Relaxed structures from a DFT study of Ge on Ga's site in GaP (F-43m)

They can include metastable forms, forms that only their symmetry keeps from distorting, and reference structures, such as a clean host or a free molecule. Many lattices were held, and may come from another functional.

A supercell with the defect (31 Ga, 1 Ge and 32 P atoms, charge +1), relaxed in r2SCAN:
64
Lattice="0 10.9335 0 -10.9335 0 0 0 0 10.9335" pbc="T T T"
Ga -5.467 -0.001 0.001
Ge -0.001 -0.001 0.001
Ga -2.743 2.742 0.026
Ga -5.467 5.466 0.001
Ga -0.001 5.466 0.001
Ga -8.191 8.19 0.026
P -9.573 1.36 1.359
P -4.107 1.368 1.367
P -6.838 4.096 1.367
P -1.367 4.108 1.367
P -9.565 6.827 1.367
P -4.095 6.839 1.367
P -6.825 9.566 1.367
P -1.359 9.575 1.359
Ga -2.743 0.025 2.743
Ga -5.47 2.737 2.738
Ga -0.026 2.742 2.743
Ga -8.197 5.464 2.738
Ga -2.738 5.468 2.738
Ga -10.908 8.19 2.743
Ga -5.465 8.196 2.738
Ga -8.191 10.907 2.743
P -6.838 1.368 4.095
P -1.367 1.368 4.107
P -9.565 4.096 4.095
P -4.101 4.102 4.101
P -6.832 6.833 4.101
P -1.367 6.839 4.095
P -9.565 9.566 4.107
P -4.095 9.566 4.095
Ga -5.467 -0.001 5.467
Ga -0.001 -0.001 5.467
Ga -8.197 2.737 5.465
Ga -2.738 2.737 5.469
Ga -5.467 5.466 5.467
Ga -0.001 5.466 5.467
Ga -8.197 8.196 5.47
Ga -2.738 8.196 5.465
P -9.565 1.368 6.825
P -4.095 1.368 6.838
P -6.832 4.102 6.832
P -1.367 4.096 6.838
P -9.565 6.839 6.838
P -4.101 6.833 6.832
P -6.838 9.566 6.838
P -1.367 9.566 6.825
Ga -8.191 0.025 8.191
Ga -10.908 2.742 8.191
Ga -5.465 2.737 8.197
Ga -8.197 5.468 8.197
Ga -2.738 5.464 8.197
Ga -5.47 8.196 8.197
Ga -0.026 8.19 8.191
Ga -2.743 10.907 8.191
P -6.825 1.368 9.565
P -1.359 1.36 9.573
P -9.565 4.108 9.565
P -4.095 4.096 9.565
P -6.838 6.839 9.565
P -1.367 6.827 9.565
P -9.574 9.575 9.574
P -4.107 9.566 9.565
Ga -8.191 2.742 10.908
Ga -2.743 8.19 10.908

A supercell with the defect (107 Ga, 1 Ge and 108 P atoms, charge +1), relaxed in r2SCAN:
216
Lattice="0 16.4002 0 -16.4002 0 0 0 0 16.4002" pbc="T T T"
Ga -10.923 0 0
Ga -5.478 0 0
Ge -0.001 -0.001 0.001
Ga -8.2 2.735 0
Ga -2.743 2.743 0.028
Ga -5.465 5.464 0.002
Ga 0 5.478 0
Ga -13.665 8.2 0
Ga -8.2 8.2 0
Ga -2.735 8.2 0
Ga -10.936 10.936 0.002
Ga 0 10.922 0
Ga -13.657 13.657 0.028
Ga -8.2 13.665 0
P -15.041 1.359 1.358
P -9.565 1.367 1.367
P -4.11 1.368 1.368
P -12.307 4.093 1.368
P -6.834 4.101 1.366
P -1.368 4.11 1.368
P -15.033 6.836 1.367
P -9.569 6.831 1.366
P -4.101 6.834 1.366
P -12.299 9.566 1.366
P -6.831 9.569 1.366
P -1.368 9.564 1.368
P -15.033 12.29 1.368
P -9.566 12.299 1.366
P -4.094 12.307 1.369
P -12.29 15.032 1.368
P -6.836 15.033 1.368
P -1.359 15.041 1.359
Ga -8.2 0 2.735
Ga -2.744 0.027 2.744
Ga -10.931 2.732 2.732
Ga -5.475 2.74 2.74
Ga -0.028 2.743 2.743
Ga -13.668 5.469 2.732
Ga -8.201 5.468 2.734
Ga -2.74 5.475 2.74
Ga -10.932 8.199 2.734
Ga -5.468 8.201 2.734
Ga 0 8.2 2.735
Ga -13.66 10.925 2.74
Ga -8.199 10.932 2.734
Ga -2.733 10.93 2.733
Ga -16.373 13.656 2.744
Ga -10.925 13.66 2.74
Ga -5.47 13.667 2.733
Ga -13.657 16.373 2.743
P -12.307 1.368 4.092
P -6.835 1.366 4.101
P -1.368 1.368 4.11
P -15.032 4.093 4.092
P -9.568 4.099 4.099
P -4.102 4.102 4.102
P -12.301 6.832 4.099
P -6.834 6.834 4.1
P -1.366 6.834 4.101
P -15.034 9.566 4.101
P -9.566 9.566 4.1
P -4.1 9.568 4.1
P -12.298 12.298 4.102
P -6.833 12.3 4.1
P -1.369 12.307 4.094
P -15.033 15.032 4.11
P -9.566 15.034 4.101
P -4.094 15.031 4.094
Ga -5.465 0.002 5.465
Ga 0 0 5.478
Ga -13.668 2.732 5.469
Ga -8.201 2.734 5.468
Ga -2.74 2.74 5.475
Ga -10.933 5.467 5.467
Ga -5.469 5.469 5.469
Ga -0.002 5.465 5.465
Ga -13.666 8.199 5.468
Ga -8.2 8.2 5.468
Ga -2.734 8.201 5.468
Ga -16.398 10.935 5.465
Ga -10.931 10.931 5.469
Ga -5.467 10.933 5.467
Ga -13.66 13.66 5.475
Ga -8.199 13.666 5.468
Ga -2.733 13.667 5.47
Ga -10.936 16.398 5.465
P -15.033 1.367 6.835
P -9.569 1.366 6.831
P -4.101 1.366 6.835
P -12.301 4.099 6.832
P -6.834 4.1 6.834
P -1.366 4.101 6.834
P -15.034 6.831 6.831
P -9.567 6.833 6.833
P -4.1 6.834 6.834
P -12.3 9.566 6.834
P -6.833 9.567 6.833
P -1.366 9.569 6.831
P -15.034 12.299 6.835
P -9.566 12.3 6.834
P -4.1 12.3 6.833
P -12.299 15.034 6.834
P -6.831 15.034 6.831
P -1.368 15.033 6.836
Ga -13.665 0 8.2
Ga -8.2 0 8.2
Ga -2.735 0 8.2
Ga -10.932 2.734 8.199
Ga -5.468 2.734 8.201
Ga 0 2.735 8.2
Ga -13.666 5.468 8.199
Ga -8.2 5.468 8.2
Ga -2.734 5.468 8.201
Ga -10.932 8.2 8.2
Ga -5.468 8.2 8.2
Ga 0 8.2 8.2
Ga -13.666 10.932 8.201
Ga -8.2 10.933 8.2
Ga -2.734 10.932 8.199
Ga -10.932 13.666 8.201
Ga -5.468 13.666 8.199
Ga 0 13.665 8.2
P -12.299 1.367 9.565
P -6.831 1.366 9.569
P -1.367 1.367 9.564
P -15.034 4.101 9.565
P -9.566 4.1 9.566
P -4.099 4.099 9.568
P -12.3 6.834 9.566
P -6.833 6.833 9.567
P -1.366 6.831 9.569
P -15.034 9.569 9.569
P -9.567 9.567 9.567
P -4.1 9.566 9.566
P -12.301 12.301 9.568
P -6.834 12.3 9.566
P -1.366 12.299 9.566
P -15.033 15.033 9.564
P -9.569 15.034 9.569
P -4.101 15.034 9.566
Ga -10.935 0.003 10.935
Ga 0 0 10.922
Ga -13.659 2.741 10.925
Ga -8.199 2.734 10.932
Ga -2.732 2.732 10.931
Ga -16.397 5.465 10.935
Ga -10.93 5.47 10.93
Ga -5.467 5.467 10.933
Ga -13.666 8.202 10.932
Ga -8.2 8.2 10.932
Ga -2.734 8.199 10.932
Ga -10.933 10.933 10.933
Ga -5.469 10.931 10.931
Ga -0.002 10.936 10.936
Ga -13.668 13.668 10.931
Ga -8.201 13.666 10.932
Ga -2.74 13.66 10.925
Ga -5.465 16.398 10.936
P -15.032 1.368 12.289
P -9.565 1.367 12.299
P -4.092 1.368 12.307
P -12.298 4.102 12.298
P -6.832 4.099 12.301
P -1.368 4.093 12.307
P -15.034 6.835 12.299
P -9.566 6.834 12.3
P -4.099 6.832 12.301
P -12.301 9.568 12.301
P -6.834 9.566 12.3
P -1.366 9.566 12.299
P -15.032 12.308 12.307
P -9.568 12.301 12.301
P -4.102 12.298 12.298
P -12.307 15.032 12.307
P -6.834 15.034 12.299
P -1.368 15.032 12.29
Ga -13.656 0.028 13.656
Ga -8.2 0 13.665
Ga -16.372 2.744 13.656
Ga -10.925 2.741 13.659
Ga -5.469 2.732 13.668
Ga -13.659 5.475 13.659
Ga -8.199 5.468 13.666
Ga -2.732 5.469 13.668
Ga -10.932 8.202 13.666
Ga -5.468 8.199 13.666
Ga 0 8.2 13.665
Ga -13.668 10.931 13.668
Ga -8.201 10.932 13.666
Ga -2.74 10.925 13.66
Ga -10.931 13.668 13.668
Ga -5.475 13.66 13.66
Ga -0.028 13.657 13.657
Ga -2.743 16.373 13.657
P -12.289 1.369 15.032
P -6.835 1.367 15.033
P -1.358 1.359 15.041
P -15.032 4.111 15.032
P -9.565 4.101 15.034
P -4.092 4.093 15.032
P -12.299 6.835 15.034
P -6.831 6.831 15.034
P -1.367 6.836 15.033
P -15.033 9.565 15.033
P -9.569 9.569 15.034
P -4.101 9.566 15.034
P -12.307 12.308 15.032
P -6.835 12.299 15.034
P -1.368 12.29 15.033
P -15.041 15.043 15.041
P -9.565 15.033 15.033
P -4.11 15.032 15.033
Ga -13.656 2.744 16.372
Ga -10.935 5.465 16.397
Ga -5.465 10.935 16.398
Ga -2.744 13.656 16.373

A supercell with the defect (31 Ga, 1 Ge and 32 P atoms, charge +1), relaxed in HSE06 with r2SCAN's correction to the forces for the k-mesh:
64
Lattice="0 10.9251 0 -10.9251 0 0 0 0 10.9251" pbc="T T T"
Ga -5.463 0 0
Ge 0 0 0
Ga -2.741 2.74 0.026
Ga -5.463 5.462 0.001
Ga 0 5.462 0
Ga -8.185 8.184 0.026
P -9.568 1.357 1.357
P -4.104 1.367 1.366
P -6.833 4.092 1.366
P -1.366 4.105 1.366
P -9.558 6.821 1.366
P -4.091 6.834 1.366
P -6.82 9.559 1.366
P -1.356 9.569 1.356
Ga -2.74 0.025 2.74
Ga -5.465 2.735 2.736
Ga -0.026 2.74 2.741
Ga -8.19 5.46 2.736
Ga -2.736 5.464 2.736
Ga -10.9 8.185 2.74
Ga -5.461 8.19 2.736
Ga -8.185 10.899 2.741
P -6.833 1.367 4.092
P -1.366 1.367 4.104
P -9.558 4.092 4.092
P -4.097 4.099 4.097
P -6.827 6.828 4.097
P -1.366 6.834 4.091
P -9.558 9.559 4.104
P -4.091 9.559 4.091
Ga -5.463 -0.001 5.463
Ga 0 0 5.463
Ga -8.191 2.734 5.461
Ga -2.736 2.735 5.465
Ga -5.463 5.462 5.463
Ga -0.001 5.462 5.463
Ga -8.19 8.189 5.465
Ga -2.736 8.19 5.461
P -9.558 1.367 6.821
P -4.092 1.367 6.833
P -6.827 4.098 6.827
P -1.366 4.092 6.833
P -9.558 6.833 6.833
P -4.097 6.828 6.827
P -6.833 9.559 6.833
P -1.366 9.559 6.82
Ga -8.185 0.025 8.186
Ga -10.9 2.74 8.185
Ga -5.461 2.734 8.191
Ga -8.191 5.464 8.191
Ga -2.736 5.46 8.19
Ga -5.465 8.189 8.19
Ga -0.026 8.184 8.185
Ga -2.741 10.899 8.185
P -6.821 1.367 9.558
P -1.357 1.357 9.568
P -9.558 4.104 9.558
P -4.092 4.092 9.558
P -6.833 6.833 9.558
P -1.366 6.821 9.558
P -9.568 9.568 9.568
P -4.104 9.559 9.558
Ga -8.185 2.74 10.9
Ga -2.74 8.185 10.9

A supercell with the defect (31 Ga, 1 Ge and 32 P atoms, charge +1), relaxed in PBEsol with r2SCAN's correction to the forces for the k-mesh:
64
Lattice="0 10.9486 0 -10.9486 0 0 0 0 10.9486" pbc="T T T"
Ga -5.475 -0.001 0.001
Ge -0.001 -0.001 0.001
Ga -2.747 2.745 0.026
Ga -5.475 5.474 0
Ga -0.001 5.473 0.001
Ga -8.204 8.202 0.026
P -9.585 1.364 1.362
P -4.113 1.37 1.369
P -6.847 4.102 1.369
P -1.369 4.114 1.369
P -9.578 6.835 1.369
P -4.1 6.848 1.369
P -6.834 9.58 1.369
P -1.363 9.586 1.363
Ga -2.747 0.025 2.747
Ga -5.477 2.741 2.742
Ga -0.026 2.745 2.747
Ga -8.208 5.471 2.742
Ga -2.742 5.476 2.742
Ga -10.924 8.202 2.747
Ga -5.473 8.207 2.742
Ga -8.204 10.922 2.747
P -6.847 1.37 4.1
P -1.369 1.37 4.113
P -9.578 4.102 4.1
P -4.106 4.107 4.106
P -6.841 6.842 4.106
P -1.369 6.848 4.1
P -9.578 9.58 4.113
P -4.1 9.579 4.1
Ga -5.475 0 5.475
Ga -0.001 -0.001 5.475
Ga -8.208 2.741 5.473
Ga -2.742 2.741 5.477
Ga -5.475 5.474 5.475
Ga 0 5.474 5.475
Ga -8.208 8.207 5.477
Ga -2.742 8.207 5.473
P -9.578 1.371 6.834
P -4.1 1.37 6.847
P -6.841 4.108 6.841
P -1.369 4.102 6.847
P -9.578 6.849 6.847
P -4.106 6.842 6.841
P -6.847 9.58 6.847
P -1.369 9.58 6.834
Ga -8.203 0.025 8.204
Ga -10.924 2.745 8.203
Ga -5.473 2.741 8.208
Ga -8.208 5.476 8.208
Ga -2.742 5.471 8.208
Ga -5.477 8.207 8.208
Ga -0.026 8.202 8.204
Ga -2.747 10.922 8.203
P -6.834 1.371 9.578
P -1.362 1.364 9.585
P -9.578 4.115 9.578
P -4.1 4.102 9.578
P -6.847 6.849 9.578
P -1.369 6.835 9.578
P -9.585 9.586 9.585
P -4.113 9.58 9.578
Ga -8.203 2.745 10.924
Ga -2.747 8.202 10.924
